Crystal record: La3As2O (Immm)

This crystal was built from La3As2S (Immm) by replacing S by O.

How was it computed?
Our DFT code relaxed the cell in r2SCAN, with our DFT code's soft PAW datasets, plane waves to 500 eV, Gaussian smearing of 0.1 eV. A copy was also relaxed with the hybrid HSE06 (our DFT code) and PBEsol (our DFT code).

Computing times, on virtual CPUs of a shared AMD EPYC server
Method | k-points | One run
r2SCAN (our DFT code) | 8×8×8 | 73 s on 1 CPU
PBEsol (our DFT code) | 8×8×8 | 45 s on 1 CPU
LAK (VASP) | 8×8×8 | not given
HSE06 (our DFT code) | 7×7×7 | 82 s on 6 CPUs
HISS (our DFT code) | 7×7×7 | 86 s on 6 CPUs
One run is the wall time to compute the 6-atom cell from scratch, at fixed geometry with those k-points, plus any analysis of its bands, orbitals and charges, which differs between methods.

A machine-learned potential finds that this structure, once disturbed, distorts and gains at least 32 meV per atom. HSE06 tends to make a metal's bands too wide and its moments too large, so a GGA is often nearer to measurement. The density of states is a broadened average over interpolated bands, and can be 20% or more from the value at the Fermi level itself.

Where are the atoms?
The crystal is orthorhombic (Immm). Its primitive cell in JSON:
{"lattice_angstrom": [[-4.1086, 0.0, 0.0], [0.0, 5.9908, 0.0], [2.0543, -2.9954, -6.1804]], "species": ["O", "As", "As", "La", "La", "La"], "fractional": [[0.0, 0.5, 0.0], [0.326, 0.826, 0.652], [0.674, 0.174, 0.348], [0.0, 0.0, 0.0], [0.647, 0.647, 0.294], [0.353, 0.353, 0.706]]}

What is known of its stability?
At 0 K, r2SCAN finds it unstable, with imaginary vibration at the zone centre (down to 100i cm⁻¹).

What does the calculation predict?
Property | r2SCAN | HSE06 | PBEsol
Formation energy (eV/atom) | −2.099 | −2.017 | −1.860
Volume per atom (Å³) | 25.35 | 25.15 | 24.36
Bulk modulus (GPa) | n/a | 80 | 82
Density of states at E_F (states/eV per atom) | 0.30 | 0.25 | 0.31
Shear modulus (GPa) | n/a | 41 | 41

It has no band gap in r2SCAN, and the states at the Fermi level are mainly La d. It has none in HSE06 or HISS either.